Relaxed structures: MnFe2

Films of MnFe2 with (0001) faces were cut to different thicknesses. Each has the bulk's composition, and bare surfaces. Indices refer to the conventional cell of the ordered crystal (P-3m1). On the cubic axes of the simpler crystal in which Mn and Fe aren't told apart, (0001) is of the type {111}. The in-plane lattice was held at the bulk's, and all atoms relaxed.

The (0001) surface of MnFe2 (P-3m1), 4.9 Å film, spin-polarized, relaxed in PBE (GPAW):
6
Lattice="4.0125 0 0 -2.0063 3.475 0 0 0 17.0589" pbc="T T F"
Fe 2.006 1.158 6.735
Mn 0 0 7.519
Fe 0 2.317 7.872
Fe 2.006 1.158 9.187
Mn 0 0 9.54
Fe 0 2.317 10.324

The (0001) surface of MnFe2 (P-3m1), 7.3 Å film, spin-polarized, relaxed in PBE (GPAW) (doubtful):
9
Lattice="4.0125 0 0 -2.0063 3.475 0 0 0 19.4894" pbc="T T F"
Fe 2.006 1.158 6.669
Mn 0 0 7.53
Fe 0 2.317 7.89
Fe 2.006 1.158 9.039
Mn 0 0 9.745
Fe 0 2.317 10.451
Fe 2.006 1.158 11.6
Mn 0 0 11.96
Fe 0 2.317 12.821

The (0001) surface of MnFe2 (P-3m1), 9.7 Å film, spin-polarized, relaxed in PBE (GPAW) (doubtful):
12
Lattice="4.0125 0 0 -2.0063 3.475 0 0 0 21.9198" pbc="T T F"
Fe 2.006 1.158 6.637
Mn 0 0 7.551
Fe 0 2.317 7.831
Fe 2.006 1.158 8.986
Mn 0 0 9.723
Fe 0 2.317 10.509
Fe 2.006 1.158 11.411
Mn 0 0 12.197
Fe 0 2.317 12.933
Fe 2.006 1.158 14.089
Mn 0 0 14.369
Fe 0 2.317 15.283
